Relaxed structures: InAl2GaAs2Sb2

Biaxial strain was applied to InAl2GaAs2Sb2 in the (010) plane. Positive strain is tensile. Indices refer to the conventional cell of the ordered crystal (Pm). The atoms and the rest of the lattice relaxed, so that the only stress is the imposed one.

InAl2GaAs2Sb2 (Pm), relaxed in MS0 (VASP):
{"group": "Pm", "cell": {"a": 6.978, "b": 4.273, "c": 7.346, "beta": 90.08}, "sites": [["Al", "1a", 0.4863, 0, 0.1495], ["Al", "1a", 0.987, 0, 0.845], ["As", "1a", 0.1325, 0, 0.1476], ["As", "1a", 0.6293, 0, 0.8382], ["Ga", "1b", 0.5156, 0.5, 0.6843], ["In", "1b", 0.0111, 0.5, 0.3209], ["Sb", "1b", 0.1324, 0.5, 0.6822], ["Sb", "1b", 0.6099, 0.5, 0.3324]]}

InAl2GaAs2Sb2 (Pm), relaxed in HISS+SOC (our DFT code):
{"group": "Pm", "cell": {"a": 6.945, "b": 4.229, "c": 7.314, "beta": 90.08}, "sites": [["Al", "1a", 0.4884, 0, 0.1488], ["Al", "1a", 0.9873, 0, 0.8464], ["As", "1a", 0.1341, 0, 0.1484], ["As", "1a", 0.6291, 0, 0.8368], ["Ga", "1b", 0.512, 0.5, 0.6837], ["In", "1b", 0.0115, 0.5, 0.3209], ["Sb", "1b", 0.1309, 0.5, 0.6825], ["Sb", "1b", 0.6107, 0.5, 0.3325]]}

InAl2GaAs2Sb2 (Pm), -1.5% biaxial strain in the (010) plane, relaxed in r2SCAN (our DFT code):
{"group": "Pm", "cell": {"a": 6.876, "b": 4.303, "c": 7.236, "beta": 90.06}, "sites": [["Al", "1a", 0.4898, 0, 0.1476], ["Al", "1a", 0.9871, 0, 0.8471], ["As", "1a", 0.1343, 0, 0.1508], ["As", "1a", 0.6288, 0, 0.8334], ["Ga", "1b", 0.5126, 0.5, 0.6836], ["In", "1b", 0.0132, 0.5, 0.3209], ["Sb", "1b", 0.1295, 0.5, 0.6876], ["Sb", "1b", 0.6087, 0.5, 0.3291]]}

InAl2GaAs2Sb2 (Pm), -1.5% biaxial strain in the (010) plane, relaxed in PBEsol (our DFT code):
{"group": "Pm", "cell": {"a": 6.852, "b": 4.3, "c": 7.207, "beta": 90.04}, "sites": [["Al", "1a", 0.4908, 0, 0.1477], ["Al", "1a", 0.9864, 0, 0.8467], ["As", "1a", 0.1342, 0, 0.1515], ["As", "1a", 0.6278, 0, 0.8318], ["Ga", "1b", 0.5128, 0.5, 0.684], ["In", "1b", 0.0136, 0.5, 0.3209], ["Sb", "1b", 0.1295, 0.5, 0.6881], ["Sb", "1b", 0.6089, 0.5, 0.3294]]}

InAl2GaAs2Sb2 (Pm), -1.5% biaxial strain in the (010) plane, relaxed in MS0 (VASP):
{"group": "Pm", "cell": {"a": 6.872, "b": 4.317, "c": 7.235, "beta": 90.09}, "sites": [["Al", "1a", 0.4882, 0, 0.1528], ["Al", "1a", 0.9881, 0, 0.8404], ["As", "1a", 0.1322, 0, 0.1462], ["As", "1a", 0.6292, 0, 0.8387], ["Ga", "1b", 0.5161, 0.5, 0.6914], ["In", "1b", 0.0111, 0.5, 0.3152], ["Sb", "1b", 0.1313, 0.5, 0.6804], ["Sb", "1b", 0.6078, 0.5, 0.3349]]}

InAl2GaAs2Sb2 (Pm), -1.5% biaxial strain in the (010) plane, relaxed in HSE06 (our DFT code):
{"group": "Pm", "cell": {"a": 6.874, "b": 4.299, "c": 7.243, "beta": 90.08}, "sites": [["Al", "1a", 0.4899, 0, 0.1478], ["Al", "1a", 0.9876, 0, 0.847], ["As", "1a", 0.1338, 0, 0.1514], ["As", "1a", 0.6287, 0, 0.8335], ["Ga", "1b", 0.5128, 0.5, 0.6831], ["In", "1b", 0.0132, 0.5, 0.3212], ["Sb", "1b", 0.1292, 0.5, 0.6871], ["Sb", "1b", 0.6089, 0.5, 0.3287]]}

InAl2GaAs2Sb2 (Pm), -1.5% biaxial strain in the (010) plane, relaxed in HISS+SOC (our DFT code):
{"group": "Pm", "cell": {"a": 6.841, "b": 4.271, "c": 7.204, "beta": 90.08}, "sites": [["Al", "1a", 0.4895, 0, 0.1481], ["Al", "1a", 0.9875, 0, 0.8468], ["As", "1a", 0.1333, 0, 0.1518], ["As", "1a", 0.6283, 0, 0.8333], ["Ga", "1b", 0.5128, 0.5, 0.6829], ["In", "1b", 0.013, 0.5, 0.3213], ["Sb", "1b", 0.13, 0.5, 0.6863], ["Sb", "1b", 0.6097, 0.5, 0.3294]]}

InAl2GaAs2Sb2 (Pm), -0.75% biaxial strain in the (010) plane, relaxed in r2SCAN (our DFT code):
{"group": "Pm", "cell": {"a": 6.928, "b": 4.28, "c": 7.291, "beta": 90.06}, "sites": [["Al", "1a", 0.4891, 0, 0.1482], ["Al", "1a", 0.987, 0, 0.8467], ["As", "1a", 0.1348, 0, 0.1488], ["As", "1a", 0.6293, 0, 0.8355], ["Ga", "1b", 0.5122, 0.5, 0.6841], ["In", "1b", 0.0124, 0.5, 0.3205], ["Sb", "1b", 0.13, 0.5, 0.6853], ["Sb", "1b", 0.6092, 0.5, 0.3309]]}

InAl2GaAs2Sb2 (Pm), -0.75% biaxial strain in the (010) plane, relaxed in PBEsol (our DFT code):
{"group": "Pm", "cell": {"a": 6.904, "b": 4.273, "c": 7.262, "beta": 90.04}, "sites": [["Al", "1a", 0.49, 0, 0.1483], ["Al", "1a", 0.9863, 0, 0.8462], ["As", "1a", 0.1346, 0, 0.1494], ["As", "1a", 0.6284, 0, 0.8343], ["Ga", "1b", 0.5124, 0.5, 0.6845], ["In", "1b", 0.0127, 0.5, 0.3204], ["Sb", "1b", 0.1301, 0.5, 0.6855], ["Sb", "1b", 0.6094, 0.5, 0.3314]]}

InAl2GaAs2Sb2 (Pm), -0.75% biaxial strain in the (010) plane, relaxed in HSE06 (our DFT code):
{"group": "Pm", "cell": {"a": 6.926, "b": 4.277, "c": 7.299, "beta": 90.08}, "sites": [["Al", "1a", 0.4892, 0, 0.1483], ["Al", "1a", 0.9875, 0, 0.8467], ["As", "1a", 0.1343, 0, 0.1495], ["As", "1a", 0.6291, 0, 0.8356], ["Ga", "1b", 0.5124, 0.5, 0.6837], ["In", "1b", 0.0124, 0.5, 0.3208], ["Sb", "1b", 0.1297, 0.5, 0.6849], ["Sb", "1b", 0.6095, 0.5, 0.3305]]}

InAl2GaAs2Sb2 (Pm), -0.75% biaxial strain in the (010) plane, relaxed in HISS+SOC (our DFT code):
{"group": "Pm", "cell": {"a": 6.893, "b": 4.249, "c": 7.259, "beta": 90.08}, "sites": [["Al", "1a", 0.4889, 0, 0.1486], ["Al", "1a", 0.9874, 0, 0.8465], ["As", "1a", 0.1337, 0, 0.1499], ["As", "1a", 0.6287, 0, 0.8353], ["Ga", "1b", 0.5124, 0.5, 0.6834], ["In", "1b", 0.0122, 0.5, 0.321], ["Sb", "1b", 0.1305, 0.5, 0.6842], ["Sb", "1b", 0.6102, 0.5, 0.3311]]}

InAl2GaAs2Sb2 (Pm), +0.75% biaxial strain in the (010) plane, relaxed in r2SCAN (our DFT code):
{"group": "Pm", "cell": {"a": 7.033, "b": 4.239, "c": 7.401, "beta": 90.06}, "sites": [["Al", "1a", 0.4879, 0, 0.1486], ["Al", "1a", 0.987, 0, 0.8467], ["As", "1a", 0.1355, 0, 0.1459], ["As", "1a", 0.6302, 0, 0.8387], ["Ga", "1b", 0.5114, 0.5, 0.6845], ["In", "1b", 0.011, 0.5, 0.3203], ["Sb", "1b", 0.1309, 0.5, 0.6818], ["Sb", "1b", 0.6101, 0.5, 0.3335]]}

InAl2GaAs2Sb2 (Pm), +0.75% biaxial strain in the (010) plane, relaxed in PBEsol (our DFT code):
{"group": "Pm", "cell": {"a": 7.009, "b": 4.228, "c": 7.371, "beta": 90.04}, "sites": [["Al", "1a", 0.4885, 0, 0.1482], ["Al", "1a", 0.9862, 0, 0.8466], ["As", "1a", 0.1353, 0, 0.1465], ["As", "1a", 0.6295, 0, 0.8375], ["Ga", "1b", 0.5118, 0.5, 0.6845], ["In", "1b", 0.0111, 0.5, 0.3209], ["Sb", "1b", 0.1313, 0.5, 0.6821], ["Sb", "1b", 0.6104, 0.5, 0.3337]]}

InAl2GaAs2Sb2 (Pm), +0.75% biaxial strain in the (010) plane, relaxed in MS0 (VASP):
{"group": "Pm", "cell": {"a": 7.029, "b": 4.254, "c": 7.401, "beta": 90.09}, "sites": [["Al", "1a", 0.4858, 0, 0.1497], ["Al", "1a", 0.9867, 0, 0.8449], ["As", "1a", 0.1329, 0, 0.146], ["As", "1a", 0.6295, 0, 0.8397], ["Ga", "1b", 0.5152, 0.5, 0.6847], ["In", "1b", 0.0109, 0.5, 0.3207], ["Sb", "1b", 0.1325, 0.5, 0.6807], ["Sb", "1b", 0.6105, 0.5, 0.3335]]}

InAl2GaAs2Sb2 (Pm), +0.75% biaxial strain in the (010) plane, relaxed in HSE06 (our DFT code):
{"group": "Pm", "cell": {"a": 7.031, "b": 4.237, "c": 7.409, "beta": 90.08}, "sites": [["Al", "1a", 0.4882, 0, 0.1488], ["Al", "1a", 0.9874, 0, 0.8465], ["As", "1a", 0.1351, 0, 0.1464], ["As", "1a", 0.63, 0, 0.8388], ["Ga", "1b", 0.5116, 0.5, 0.6842], ["In", "1b", 0.011, 0.5, 0.3206], ["Sb", "1b", 0.1305, 0.5, 0.6815], ["Sb", "1b", 0.6104, 0.5, 0.3331]]}

InAl2GaAs2Sb2 (Pm), +0.75% biaxial strain in the (010) plane, relaxed in HISS+SOC (our DFT code):
{"group": "Pm", "cell": {"a": 6.997, "b": 4.21, "c": 7.369, "beta": 90.08}, "sites": [["Al", "1a", 0.4879, 0, 0.149], ["Al", "1a", 0.9873, 0, 0.8464], ["As", "1a", 0.1345, 0, 0.147], ["As", "1a", 0.6295, 0, 0.8383], ["Ga", "1b", 0.5116, 0.5, 0.6839], ["In", "1b", 0.0109, 0.5, 0.3208], ["Sb", "1b", 0.1313, 0.5, 0.681], ["Sb", "1b", 0.6111, 0.5, 0.3337]]}

InAl2GaAs2Sb2 (Pm), +1.5% biaxial strain in the (010) plane, relaxed in r2SCAN (our DFT code):
{"group": "Pm", "cell": {"a": 7.085, "b": 4.221, "c": 7.456, "beta": 90.06}, "sites": [["Al", "1a", 0.4874, 0, 0.1486], ["Al", "1a", 0.9871, 0, 0.8468], ["As", "1a", 0.1358, 0, 0.1447], ["As", "1a", 0.6305, 0, 0.84], ["Ga", "1b", 0.5111, 0.5, 0.6847], ["In", "1b", 0.0104, 0.5, 0.3204], ["Sb", "1b", 0.1312, 0.5, 0.6805], ["Sb", "1b", 0.6105, 0.5, 0.3344]]}

InAl2GaAs2Sb2 (Pm), +1.5% biaxial strain in the (010) plane, relaxed in PBEsol (our DFT code):
{"group": "Pm", "cell": {"a": 7.061, "b": 4.208, "c": 7.426, "beta": 90.04}, "sites": [["Al", "1a", 0.4878, 0, 0.1478], ["Al", "1a", 0.986, 0, 0.847], ["As", "1a", 0.1356, 0, 0.1455], ["As", "1a", 0.6299, 0, 0.8386], ["Ga", "1b", 0.5117, 0.5, 0.6843], ["In", "1b", 0.0104, 0.5, 0.3214], ["Sb", "1b", 0.1318, 0.5, 0.6809], ["Sb", "1b", 0.6108, 0.5, 0.3344]]}

InAl2GaAs2Sb2 (Pm), +1.5% biaxial strain in the (010) plane, relaxed in MS0 (VASP):
{"group": "Pm", "cell": {"a": 7.082, "b": 4.235, "c": 7.456, "beta": 90.09}, "sites": [["Al", "1a", 0.4872, 0, 0.1486], ["Al", "1a", 0.9873, 0, 0.847], ["As", "1a", 0.1348, 0, 0.1464], ["As", "1a", 0.6301, 0, 0.8394], ["Ga", "1b", 0.5116, 0.5, 0.6827], ["In", "1b", 0.0099, 0.5, 0.3215], ["Sb", "1b", 0.1317, 0.5, 0.6804], ["Sb", "1b", 0.6113, 0.5, 0.3339]]}

InAl2GaAs2Sb2 (Pm), +1.5% biaxial strain in the (010) plane, relaxed in HSE06 (our DFT code):
{"group": "Pm", "cell": {"a": 7.083, "b": 4.219, "c": 7.464, "beta": 90.08}, "sites": [["Al", "1a", 0.4877, 0, 0.1489], ["Al", "1a", 0.9874, 0, 0.8466], ["As", "1a", 0.1354, 0, 0.1452], ["As", "1a", 0.6303, 0, 0.8401], ["Ga", "1b", 0.5112, 0.5, 0.6844], ["In", "1b", 0.0104, 0.5, 0.3205], ["Sb", "1b", 0.1308, 0.5, 0.6802], ["Sb", "1b", 0.6108, 0.5, 0.3341]]}

InAl2GaAs2Sb2 (Pm), +1.5% biaxial strain in the (010) plane, relaxed in HISS+SOC (our DFT code):
{"group": "Pm", "cell": {"a": 7.049, "b": 4.193, "c": 7.424, "beta": 90.08}, "sites": [["Al", "1a", 0.4874, 0, 0.149], ["Al", "1a", 0.9873, 0, 0.8465], ["As", "1a", 0.1348, 0, 0.1459], ["As", "1a", 0.6298, 0, 0.8394], ["Ga", "1b", 0.5112, 0.5, 0.684], ["In", "1b", 0.0104, 0.5, 0.3209], ["Sb", "1b", 0.1316, 0.5, 0.6796], ["Sb", "1b", 0.6115, 0.5, 0.3346]]}

InAl2GaAs2Sb2 (Pm), +1.5% biaxial strain in the (010) plane, other dimensions held, relaxed in r2SCAN (our DFT code):
{"group": "Pm", "cell": {"a": 7.085, "b": 4.259, "c": 7.456, "beta": 90.06}, "sites": [["Al", "1a", 0.4877, 0, 0.1485], ["Al", "1a", 0.9874, 0, 0.847], ["As", "1a", 0.1356, 0, 0.1458], ["As", "1a", 0.6304, 0, 0.8392], ["Ga", "1b", 0.5112, 0.5, 0.6844], ["In", "1b", 0.0109, 0.5, 0.3203], ["Sb", "1b", 0.1307, 0.5, 0.6816], ["Sb", "1b", 0.6102, 0.5, 0.3333]]}

InAl2GaAs2Sb2 (Pm), +1.5% biaxial strain in the (010) plane, other dimensions held, relaxed in PBEsol (our DFT code):
{"group": "Pm", "cell": {"a": 7.061, "b": 4.25, "c": 7.426, "beta": 90.04}, "sites": [["Al", "1a", 0.4882, 0, 0.1476], ["Al", "1a", 0.9864, 0, 0.8473], ["As", "1a", 0.1353, 0, 0.1468], ["As", "1a", 0.6297, 0, 0.8376], ["Ga", "1b", 0.5118, 0.5, 0.684], ["In", "1b", 0.0109, 0.5, 0.3214], ["Sb", "1b", 0.1312, 0.5, 0.6823], ["Sb", "1b", 0.6105, 0.5, 0.3331]]}

InAl2GaAs2Sb2 (Pm), +1.5% biaxial strain in the (010) plane, other dimensions held, relaxed in MS0 (VASP):
{"group": "Pm", "cell": {"a": 7.082, "b": 4.273, "c": 7.456, "beta": 90.09}, "sites": [["Al", "1a", 0.4875, 0, 0.1484], ["Al", "1a", 0.9877, 0, 0.8474], ["As", "1a", 0.1344, 0, 0.1477], ["As", "1a", 0.63, 0, 0.8385], ["Ga", "1b", 0.512, 0.5, 0.6821], ["In", "1b", 0.0102, 0.5, 0.3216], ["Sb", "1b", 0.1313, 0.5, 0.6816], ["Sb", "1b", 0.6109, 0.5, 0.3326]]}

InAl2GaAs2Sb2 (Pm), +1.5% biaxial strain in the (010) plane, other dimensions held, relaxed in HSE06 (our DFT code):
{"group": "Pm", "cell": {"a": 7.083, "b": 4.256, "c": 7.464, "beta": 90.08}, "sites": [["Al", "1a", 0.488, 0, 0.1488], ["Al", "1a", 0.9877, 0, 0.8468], ["As", "1a", 0.1351, 0, 0.1463], ["As", "1a", 0.6301, 0, 0.8393], ["Ga", "1b", 0.5113, 0.5, 0.6841], ["In", "1b", 0.0109, 0.5, 0.3205], ["Sb", "1b", 0.1303, 0.5, 0.6812], ["Sb", "1b", 0.6105, 0.5, 0.333]]}

InAl2GaAs2Sb2 (Pm), +1.5% biaxial strain in the (010) plane, other dimensions held, relaxed in HISS+SOC (our DFT code):
{"group": "Pm", "cell": {"a": 7.049, "b": 4.229, "c": 7.424, "beta": 90.08}, "sites": [["Al", "1a", 0.4877, 0, 0.149], ["Al", "1a", 0.9877, 0, 0.8467], ["As", "1a", 0.1345, 0, 0.1469], ["As", "1a", 0.6296, 0, 0.8387], ["Ga", "1b", 0.5113, 0.5, 0.6837], ["In", "1b", 0.0108, 0.5, 0.3208], ["Sb", "1b", 0.1311, 0.5, 0.6807], ["Sb", "1b", 0.6113, 0.5, 0.3336]]}
